Co3IrGa4 (Im-3m)

This crystal was modelled from CoGa (Pm-3m) by replacing 25% of the Co by Ir in an ordered pattern.

How was it computed?
r2SCAN: meta-GGA DFT (VASP), gave the structure
PBEsol: plane-wave DFT (VASP), relaxed for itself
PBEsol+SOC: plane-wave DFT (VASP), at the r2SCAN geometry

Computing times, on virtual CPUs of a shared Intel Xeon server
Method | k-points | One run
r2SCAN (VASP) | 9×9×9 | not given
PBEsol (VASP) | 9×9×9 | not given
PBEsol+SOC (VASP) | 9×9×9 | not given
PBEsol+DMFT (w2dynamics) | 14×14×14 | 6.9 min on 8 CPUs
One run is the wall time to compute the 8-atom cell from scratch, at fixed geometry with those k-points, plus any analysis of its bands, orbitals and charges, which differs between methods. DMFT's k-points and times are for primitive cells, which can have fewer atoms, and one run covers its bands and all the iterations of its loop.

r2SCAN tends to overstate a metal's moments. The density of states is a broadened average over interpolated bands, and can be 20% or more from the value at the Fermi level itself. The spins were started parallel, and another order may lie lower.

Where are the atoms?
The crystal is cubic (Im-3m). Its primitive cell in extended XYZ format, in Å:
8
Lattice="2.9126 2.9126 2.9126 -2.9126 2.9126 -2.9126 -2.9126 -2.9126 2.9126" pbc="T T T"
Ir 0 0 0
Co -2.913 0 0
Co 0 0 2.913
Co 0 2.913 0
Ga 1.456 1.456 1.456
Ga -1.456 1.456 1.456
Ga -1.456 -1.456 1.456
Ga -1.456 1.456 -1.456

What is known of its stability?
At 0 K, PBEsol finds no imaginary vibration at the zone centre. Its r2SCAN energy of mixing from CoGa and IrGa in the Pm-3m structure is +16 meV/atom.

What does the calculation predict?
Property | Method and value
Formation energy (eV/atom) | r2SCAN gives −0.246, PBEsol gives −0.323
Spin moment per atom (μB) | r2SCAN gives 0.18, PBEsol gives 0.06, PBEsol+SOC gives 0.07
Volume per atom (Å³) | r2SCAN gives 12.35, PBEsol gives 12.19
Bulk modulus (GPa) | r2SCAN gives 193, PBEsol gives 209
Density of states within 0.4 eV of E_F (states/eV per atom) | r2SCAN gives 0.41, PBEsol gives 0.52, PBEsol+SOC gives 0.53

It has no band gap in r2SCAN, and the states at the Fermi level are mainly Co d. Dynamical mean-field theory (PBEsol+DMFT in w2dynamics; U = 7.3 eV and J = 0.88 eV on Co d) describes the paramagnet at 600 K. Such results depend on U and J. The paramagnet is a Fermi liquid. It has a mass enhancement of 1.6 and no large unscreened d moment.